Relaxed structures: Cs2PbSnI6

In Cs2PbSnI6 at 4 GPa, every I atom was replaced by Cl or Br. Each began in the structure of Cs2PbSnI6, and the atoms and the lattice relaxed at 4 GPa within its symmetry.

Cs2PbSnCl6 (P4/m), at 4 GPa, relaxed in LDA (VASP):
{"group": "P4/m", "cell": {"a": 7.237, "c": 5.471}, "sites": [["Cl", "1a", 0, 0, 0], ["Cl", "1c", 0.5, 0.5, 0], ["Cl", "4k", 0.1691, 0.3245, 0.5], ["Cs", "2e", 0, 0.5, 0], ["Pb", "1d", 0.5, 0.5, 0.5], ["Sn", "1b", 0, 0, 0.5]]}

Cs2PbSnBr6 (P4/m), at 4 GPa, relaxed in LDA (VASP):
{"group": "P4/m", "cell": {"a": 7.539, "c": 5.691}, "sites": [["Br", "1a", 0, 0, 0], ["Br", "1c", 0.5, 0.5, 0], ["Br", "4k", 0.1691, 0.3249, 0.5], ["Cs", "2e", 0, 0.5, 0], ["Pb", "1d", 0.5, 0.5, 0.5], ["Sn", "1b", 0, 0, 0.5]]}
